Relaxed structures: Zr2Rh

Biaxial strain was applied to Zr2Rh in the (001) plane. Positive strain is tensile. The atoms and the rest of the lattice relaxed, so that the only stress is the imposed one.

Zr2Rh (I4/mcm), -0.75% biaxial strain in the (001) plane, relaxed in r2SCAN:
{"group": "I4/mcm", "cell": {"a": 6.444, "c": 5.7}, "sites": [["Rh", "4a", 0, 0, 0.25], ["Zr", "8h", 0.1676, 0.3324, 0.5]]}

Zr2Rh (I4/mcm), -0.75% biaxial strain in the (001) plane, relaxed in PBEsol:
{"group": "I4/mcm", "cell": {"a": 6.404, "c": 5.579}, "sites": [["Rh", "4a", 0, 0, 0.25], ["Zr", "8h", 0.1642, 0.3358, 0.5]]}

Zr2Rh (I4/mcm), -1.5% biaxial strain in the (001) plane, relaxed in r2SCAN:
{"group": "I4/mcm", "cell": {"a": 6.395, "c": 5.744}, "sites": [["Rh", "4a", 0, 0, 0.25], ["Zr", "8h", 0.168, 0.332, 0.5]]}

Zr2Rh (I4/mcm), -1.5% biaxial strain in the (001) plane, relaxed in PBEsol:
{"group": "I4/mcm", "cell": {"a": 6.355, "c": 5.622}, "sites": [["Rh", "4a", 0, 0, 0.25], ["Zr", "8h", 0.1645, 0.3355, 0.5]]}

Zr2Rh (I4/mcm), -2.25% biaxial strain in the (001) plane, relaxed in r2SCAN:
{"group": "I4/mcm", "cell": {"a": 6.346, "c": 5.791}, "sites": [["Rh", "4a", 0, 0, 0.25], ["Zr", "8h", 0.1685, 0.3315, 0.5]]}

Zr2Rh (I4/mcm), -2.25% biaxial strain in the (001) plane, relaxed in PBEsol:
{"group": "I4/mcm", "cell": {"a": 6.307, "c": 5.665}, "sites": [["Rh", "4a", 0, 0, 0.25], ["Zr", "8h", 0.1647, 0.3353, 0.5]]}

Zr2Rh (I4/mcm), -2.25% biaxial strain in the (001) plane, other dimensions held, relaxed in r2SCAN:
{"group": "I4/mcm", "cell": {"a": 6.346, "c": 5.652}, "sites": [["Rh", "4a", 0, 0, 0.25], ["Zr", "8h", 0.165, 0.335, 0.5]]}

Zr2Rh (I4/mcm), -2.25% biaxial strain in the (001) plane, other dimensions held, relaxed in PBEsol:
{"group": "I4/mcm", "cell": {"a": 6.307, "c": 5.534}, "sites": [["Rh", "4a", 0, 0, 0.25], ["Zr", "8h", 0.1624, 0.3376, 0.5]]}
